Relaxed structures from a DFT study of Zn on In's site in InN (P63mc)

They can include metastable forms and reference structures, such as a clean host or a free molecule. Learned potentials proposed many of the starting structures, and made any amorphous part.

A periodic cell (In35N36Zn, net moment 1 μB), relaxed in DD-RSH-CAM:
72
Lattice="10.6423 0 0 5.3212 9.2165 0 0 0 11.4437" pbc="T T T"
In 7.063 2.101 0.014
In 14.215 8.136 0.012
Zn 10.945 2.236 0.116
N 10.663 2.058 2.099
N 3.558 2.052 2.152
N 7.1 2.057 2.168
N 5.33 5.124 2.155
N 8.878 5.125 2.157
N 12.425 5.125 2.152
N 7.105 8.195 2.156
N 10.652 8.197 2.155
N 14.201 8.19 2.167
In 1.772 1.032 2.829
In 8.903 1.043 2.803
In 3.555 4.099 2.844
In 10.649 4.089 2.832
In 8.875 7.172 2.844
In 12.419 7.168 2.85
In 5.323 1.026 2.851
In 7.106 4.111 2.852
In 5.339 7.17 2.851
N 1.789 1.032 5.004
N 5.33 1.031 5.02
N 8.886 1.034 4.99
N 3.561 4.105 5.017
N 7.112 4.111 5.019
N 10.657 4.105 5.006
N 5.341 7.176 5.019
N 8.882 7.176 5.02
N 12.426 7.172 5.019
In 3.554 2.056 5.71
In 7.109 2.057 5.682
In 10.66 2.058 5.685
In 5.334 5.129 5.707
In 8.891 5.128 5.713
In 12.426 5.124 5.71
In 7.112 8.209 5.712
In 10.654 8.2 5.71
In 14.204 8.201 5.681
N 3.543 2.049 7.882
N 10.647 2.048 7.855
N 7.092 2.053 7.858
N 5.328 5.123 7.877
N 8.885 5.118 7.887
N 12.416 5.113 7.883
N 7.102 8.205 7.885
N 10.648 8.193 7.883
N 14.194 8.184 7.856
In 8.879 1.027 8.491
In 1.762 1.037 8.601
In 5.322 1.028 8.559
In 3.555 4.099 8.567
In 7.104 4.099 8.56
In 10.649 4.077 8.599
In 5.33 7.173 8.559
In 8.871 7.169 8.576
In 12.421 7.165 8.56
N 8.684 0.916 10.656
N 5.332 1.031 10.735
N 3.567 4.108 10.739
N 7.111 4.115 10.732
N 5.345 7.175 10.732
N 8.875 7.17 10.746
N 12.424 7.171 10.735
N 1.748 1.065 10.762
N 10.663 4.048 10.761
In 3.547 2.056 11.423
In 5.34 5.133 11.428
In 8.904 5.107 11.43
In 12.421 5.117 11.423
In 7.102 8.231 11.43
In 10.647 8.196 11.428

A periodic cell (In35N36Zn, charge -1), relaxed in DD-RSH-CAM:
72
Lattice="10.6423 0 0 5.3212 9.2165 0 0 0 11.4437" pbc="T T T"
N 10.644 2.044 2.084
N 3.553 2.047 2.157
N 7.094 2.046 2.157
N 5.324 5.118 2.163
N 8.87 5.119 2.157
N 12.421 5.119 2.157
N 7.098 8.188 2.157
N 10.644 8.19 2.159
N 14.191 8.187 2.157
In 1.748 1.039 2.805
In 5.323 1.024 2.843
In 8.898 1.037 2.806
In 3.547 4.092 2.844
In 7.101 4.092 2.844
In 10.645 4.061 2.804
In 5.323 7.171 2.844
In 8.868 7.164 2.842
In 12.42 7.164 2.842
N 1.781 1.029 4.995
N 5.33 1.028 5.021
N 8.879 1.028 4.996
N 3.555 4.099 5.021
N 7.105 4.098 5.021
N 10.652 4.097 4.995
N 5.33 7.174 5.021
N 8.876 7.17 5.02
N 12.426 7.171 5.02
In 3.547 2.047 5.709
In 7.113 2.046 5.709
In 10.651 2.052 5.699
In 5.331 5.125 5.707
In 8.887 5.118 5.709
In 12.416 5.119 5.708
In 7.104 8.208 5.709
In 10.651 8.196 5.71
In 14.198 8.207 5.708
N 3.543 2.042 7.882
N 7.103 2.041 7.882
N 10.644 2.045 7.857
N 5.324 5.119 7.877
N 8.878 5.114 7.882
N 12.412 5.114 7.882
N 7.097 8.199 7.883
N 10.644 8.19 7.881
N 14.191 8.198 7.882
In 1.756 1.035 8.619
In 5.322 1.024 8.578
In 8.889 1.033 8.618
In 3.548 4.093 8.572
In 7.099 4.093 8.572
In 10.645 4.071 8.618
In 5.323 7.17 8.571
In 8.868 7.165 8.579
In 12.42 7.165 8.578
N 5.329 1.034 10.748
N 3.561 4.103 10.74
N 7.102 4.102 10.74
N 5.33 7.17 10.74
N 8.871 7.168 10.749
N 12.43 7.167 10.748
N 1.725 1.065 10.773
N 8.931 1.059 10.771
N 10.654 4.03 10.772
In 3.521 2.047 11.423
In 7.138 2.046 11.423
Zn 10.648 2.051 11.441
In 5.332 5.126 11.431
In 8.902 5.095 11.422
In 12.402 5.095 11.422
In 7.092 8.233 11.423
In 10.65 8.195 11.426
In 14.21 8.23 11.423

A periodic cell (In35N36Zn, net moment 1 μB), relaxed in HSE06:
72
Lattice="10.6423 0 0 5.3212 9.2165 0 0 0 11.4437" pbc="T T T"
In 7.063 2.101 0.014
In 14.215 8.136 0.012
Zn 10.945 2.236 0.116
N 10.663 2.058 2.099
N 3.558 2.052 2.152
N 7.1 2.057 2.168
N 5.33 5.124 2.155
N 8.878 5.125 2.157
N 12.425 5.125 2.152
N 7.105 8.195 2.156
N 10.652 8.197 2.155
N 14.201 8.19 2.167
In 1.772 1.032 2.829
In 8.903 1.043 2.803
In 3.555 4.099 2.844
In 10.649 4.089 2.832
In 8.875 7.172 2.844
In 12.419 7.168 2.85
In 5.323 1.026 2.851
In 7.106 4.111 2.852
In 5.339 7.17 2.851
N 1.789 1.032 5.004
N 5.33 1.031 5.02
N 8.886 1.034 4.99
N 3.561 4.105 5.017
N 7.112 4.111 5.019
N 10.657 4.105 5.006
N 5.341 7.176 5.019
N 8.882 7.176 5.02
N 12.426 7.172 5.019
In 3.554 2.056 5.71
In 7.109 2.057 5.682
In 10.66 2.058 5.685
In 5.334 5.129 5.707
In 8.891 5.128 5.713
In 12.426 5.124 5.71
In 7.112 8.209 5.712
In 10.654 8.2 5.71
In 14.204 8.201 5.681
N 3.543 2.049 7.882
N 10.647 2.048 7.855
N 7.092 2.053 7.858
N 5.328 5.123 7.877
N 8.885 5.118 7.887
N 12.416 5.113 7.883
N 7.102 8.205 7.885
N 10.648 8.193 7.883
N 14.194 8.184 7.856
In 8.879 1.027 8.491
In 1.762 1.037 8.601
In 5.322 1.028 8.559
In 3.555 4.099 8.567
In 7.104 4.099 8.56
In 10.649 4.077 8.599
In 5.33 7.173 8.559
In 8.871 7.169 8.576
In 12.421 7.165 8.56
N 8.684 0.916 10.656
N 5.332 1.031 10.735
N 3.567 4.108 10.739
N 7.111 4.115 10.732
N 5.345 7.175 10.732
N 8.875 7.17 10.746
N 12.424 7.171 10.735
N 1.748 1.065 10.762
N 10.663 4.048 10.761
In 3.547 2.056 11.423
In 5.34 5.133 11.428
In 8.904 5.107 11.43
In 12.421 5.117 11.423
In 7.102 8.231 11.43
In 10.647 8.196 11.428
